Relaxed structures: LaCu2P2

Films of LaCu2P2 with (100) faces were cut to different thicknesses. Each has the bulk's composition, and bare surfaces. Indices refer to the conventional cell of the ordered crystal (P4/nmm). The in-plane lattice was held at the bulk's, and all atoms relaxed.

LaCu2P2 (P4/nmm), relaxed in r2SCAN:
{"group": "P4/nmm", "origin": 2, "cell": {"a": 4.246, "c": 9.311}, "sites": [["Cu", "2a", 0.25, 0.75, 0], ["Cu", "2c", 0.25, 0.25, 0.3843], ["La", "2c", 0.25, 0.25, 0.7447], ["P", "2b", 0.25, 0.75, 0.5], ["P", "2c", 0.25, 0.25, 0.133]]}

LaCu2P2 (P4/nmm), relaxed in PBEsol:
{"group": "P4/nmm", "origin": 2, "cell": {"a": 4.185, "c": 9.239}, "sites": [["Cu", "2a", 0.25, 0.75, 0], ["Cu", "2c", 0.25, 0.25, 0.3827], ["La", "2c", 0.25, 0.25, 0.7463], ["P", "2b", 0.25, 0.75, 0.5], ["P", "2c", 0.25, 0.25, 0.1324]]}

The (100) surface of LaCu2P2 (P4/nmm), 4.2 Å film, relaxed in r2SCAN:
10
Lattice="4.2465 0 0 0 9.3108 0 0 0 15.0926" pbc="T T F"
P 2.123 4.616 6.193
Cu 0 3.651 6.554
La 0 6.633 6.64
P 0 1.339 6.666
Cu 2.123 0.238 6.811
Cu 0 9.072 8.282
P 2.123 7.972 8.427
La 2.123 2.677 8.453
Cu 2.123 5.66 8.539
P 0 4.695 8.899

The (100) surface of LaCu2P2 (P4/nmm), 4.2 Å film, relaxed in PBEsol:
10
Lattice="4.1851 0 0 0 9.2385 0 0 0 15.0926" pbc="T T F"
P 2.093 4.593 6.229
Cu 0 3.635 6.582
La 0 6.618 6.645
P 0 1.33 6.666
Cu 2.093 0.224 6.787
Cu 0 9.015 8.305
La 2.093 2.621 8.448
P 2.093 7.908 8.426
Cu 2.093 5.603 8.511
P 0 4.645 8.864

The (100) surface of LaCu2P2 (P4/nmm), 6.3 Å film, relaxed in r2SCAN:
15
Lattice="4.2465 0 0 0 9.3108 0 0 0 17.1852" pbc="T T F"
P 2.123 4.674 6.275
Cu 0 3.586 6.418
P 0 1.15 6.514
La 0 6.873 6.615
Cu 2.123 0.174 6.806
Cu 0 0.066 8.593
La 2.123 2.521 8.593
P 0 4.652 8.593
Cu 2.123 5.582 8.593
P 2.123 7.911 8.593
Cu 2.123 0.174 10.379
La 0 6.873 10.57
P 0 1.15 10.671
Cu 0 3.586 10.767
P 2.123 4.674 10.911

The (100) surface of LaCu2P2 (P4/nmm), 6.3 Å film, relaxed in PBEsol:
15
Lattice="4.1851 0 0 0 9.2385 0 0 0 17.1852" pbc="T T F"
P 2.093 4.625 6.36
P 0 1.148 6.53
Cu 0 3.544 6.466
La 0 6.859 6.645
Cu 2.093 0.152 6.792
Cu 0 0.044 8.593
La 2.093 2.468 8.593
P 0 4.625 8.593
Cu 2.093 5.563 8.593
P 2.093 7.871 8.593
Cu 2.093 0.152 10.394
La 0 6.859 10.54
P 0 1.148 10.656
Cu 0 3.544 10.719
P 2.093 4.625 10.825

The (100) surface of LaCu2P2 (P4/nmm), 8.4 Å film, relaxed in r2SCAN:
20
Lattice="4.2465 0 0 0 9.3108 0 0 0 19.2778" pbc="T T F"
P 2.123 4.738 6.206
Cu 0 3.62 6.389
P 0 1.147 6.597
La 0 6.895 6.624
Cu 2.123 0.136 6.745
Cu 2.123 5.645 8.445
La 2.123 2.476 8.459
P 2.123 7.986 8.569
Cu 0 0.053 8.746
P 0 4.66 8.679
Cu 2.123 9.258 10.532
P 2.123 4.651 10.598
P 0 1.325 10.708
Cu 0 3.666 10.833
La 0 6.835 10.819
Cu 0 9.175 12.533
La 2.123 2.416 12.654
P 2.123 8.164 12.68
Cu 2.123 5.691 12.888
P 0 4.572 13.072

The (100) surface of LaCu2P2 (P4/nmm), 8.4 Å film, relaxed in PBEsol:
20
Lattice="4.1851 0 0 0 9.2385 0 0 0 19.2778" pbc="T T F"
P 2.093 4.69 6.261
Cu 0 3.582 6.447
P 0 1.15 6.626
La 0 6.847 6.654
Cu 2.093 0.131 6.759
La 2.093 2.448 8.499
Cu 2.093 5.618 8.472
P 2.093 7.933 8.58
Cu 0 0.034 8.747
P 0 4.616 8.665
Cu 2.093 9.204 10.53
P 2.093 4.622 10.613
P 0 1.306 10.698
Cu 0 3.621 10.806
La 0 6.791 10.779
Cu 0 9.108 12.519
La 2.093 2.392 12.624
P 2.093 8.089 12.652
Cu 2.093 5.656 12.831
P 0 4.549 13.017
